Relaxed structures: InGaAl2N4

One point defect at a time was put into InGaAl2N4: Al vacancy; Ga-on-In antisite; N interstitial. The perfect cell has 32 atoms. Its lattice was held, and the atoms relaxed.

A neutral Ga-on-In antisite in InGaAl2N4 (P-42m), 32-atom cell, relaxed in LDA (Quantum ESPRESSO):
{"group": "I-42m", "cell": {"a": 9.049, "c": 9.017}, "sites": [["Al", "16j", 0.0011, 0.2479, 0.2479], ["Ga", "2a", 0, 0, 0], ["Ga", "8i", 0.2477, 0.2477, 0.0007], ["In", "2b", 0, 0, 0.5], ["In", "4c", 0, 0.5, 0], ["N", "8i", 0.1228, 0.1228, 0.872], ["N", "8i", 0.1332, 0.1332, 0.3639], ["N", "16j", 0.1311, 0.3666, 0.6384]]}

A neutral N interstitial in InGaAl2N4 (P-42m), 32-atom cell, spin-polarized, relaxed in LDA (Quantum ESPRESSO):
33
Lattice="4.5247 4.5083 -4.5247 -4.5247 4.5083 4.5247 4.5247 -4.5083 4.5247" pbc="T T T"
N 3.985 3.762 -1.317
N 3.046 2.764 -1.236
N 5.558 1.267 -1.095
Ga 4.474 0.048 -0.024
Al 2.026 2.128 0.101
N 1.068 7.791 0.959
N 3.391 1.246 1.081
N 0.986 3.321 1.068
N 5.568 3.338 1.071
In 6.724 0.07 2.188
Al 4.479 2.296 2.232
In 2.223 4.541 2.229
Al 0.007 6.759 2.155
Al 4.476 -2.202 2.267
In 2.158 -0.007 2.259
Al -0.056 2.302 2.257
N 5.453 -3.313 3.434
N 3.399 -1.198 3.428
N 5.573 1.253 3.414
N 1.105 1.375 3.418
N -1.102 3.327 3.426
N 3.416 3.312 3.408
Al 2.208 -2.2 4.495
Ga 4.484 0.019 4.462
Al -2.28 2.29 4.459
Al 2.268 2.32 4.491
Ga 4.45 4.497 4.499
Ga 0.117 0.253 4.63
N 3.443 1.242 5.492
N 3.417 -3.22 5.554
N -1.123 1.32 5.6
N 1.033 3.3 5.569
In 2.261 0.098 6.784
